Relaxed structures: BaCaF2Cl2

The amount of S in BaCaF2Cl2 was varied, by putting it in place of one Cl atom (13-fold site) in cells of 24 and 12 atoms. In each cell the atoms and the lattice relaxed.

BaCaF2Cl2 (P4mm), relaxed in PBE (CP2K):
{"group": "P4mm", "cell": {"a": 4.228, "c": 7.143}, "sites": [["Ba", "1a", 0, 0, 0.2079], ["Ca", "1b", 0.5, 0.5, 0.8061], ["Cl", "1a", 0, 0, 0.6544], ["Cl", "1b", 0.5, 0.5, 0.3729], ["F", "2c", 0, 0.5, 0.9794]]}

S substituting for Cl (13-fold site) in BaCaF2Cl2 (P4mm), 12.5% S, spin-polarized, relaxed in LDA (VASP):
{"group": "I4mm", "cell": {"a": 8.077, "c": 13.816}, "sites": [["Ba", "8c", 0.2488, 0.2488, 0.147], ["Ca", "2a", 0, 0, 0.3492], ["Ca", "2a", 0, 0, 0.8441], ["Ca", "4b", 0, 0.5, 0.3491], ["Cl", "2a", 0, 0, 0.5647], ["Cl", "4b", 0, 0.5, 0.0618], ["Cl", "8c", 0.2472, 0.2472, 0.4235], ["F", "8d", 0, 0.2499, 0.2619], ["F", "8d", 0, 0.2522, 0.7613], ["S", "2a", 0, 0, 0.0454]]}

S substituting for Cl (13-fold site) in BaCaF2Cl2 (P4mm), 12.5% S, spin-polarized, relaxed in PBE (CP2K):
{"group": "I4mm", "cell": {"a": 8.47, "c": 14.306}, "sites": [["Ba", "8c", 0.2492, 0.2492, 0.6468], ["Ca", "2a", 0, 0, 0.343], ["Ca", "2a", 0, 0, 0.8482], ["Ca", "4b", 0, 0.5, 0.3475], ["Cl", "2a", 0, 0, 0.0706], ["Cl", "4b", 0, 0.5, 0.0641], ["Cl", "8c", 0.2435, 0.2435, 0.9239], ["F", "8d", 0, 0.2497, 0.7601], ["F", "8d", 0, 0.2521, 0.2622], ["S", "2a", 0, 0, 0.543]]}

S substituting for Cl (13-fold site) in BaCaF2Cl2 (P4mm), 25% S, spin-polarized, relaxed in LDA (VASP):
12
Lattice="0.0003 -4.0871 -4.0861 -0.1617 -4.0439 4.0429 -6.7886 3.9275 0.1601" pbc="T T T"
Cl -2.608 -2.003 -2.068
Ca -5.562 -2.222 -1.845
F -6.602 -0.143 -1.842
Cl -4.66 -4.104 0.037
Ba -1.592 -4.022 -0.047
Ba -1.369 0.016 0
F -6.817 -2.128 0.138
F -6.601 1.861 0.161
Cl -4.394 -0.338 0.353
S -2.769 -1.953 1.972
F -6.815 -0.12 2.145
Ca -5.655 -2.149 2.166

S substituting for Cl (13-fold site) in BaCaF2Cl2 (P4mm), 25% S, spin-polarized, relaxed in PBE (CP2K):
12
Lattice="0.0031 -4.2737 -4.2703 -0.1645 -4.2676 4.2644 -7.0187 4.1297 0.1492" pbc="T T T"
Cl -2.671 -2.085 -2.173
Ca -5.779 -2.343 -1.898
F -6.796 -0.133 -1.937
Cl -4.808 -4.246 -0.004
Ba -1.653 -4.213 -0.04
Ba -1.41 -0.008 0.025
F -7.084 -2.235 0.154
F -6.794 1.962 0.164
Cl -4.538 -0.403 0.412
S -2.826 -2.069 2.088
Ca -5.85 -2.24 2.264
F -7.082 -0.133 2.257
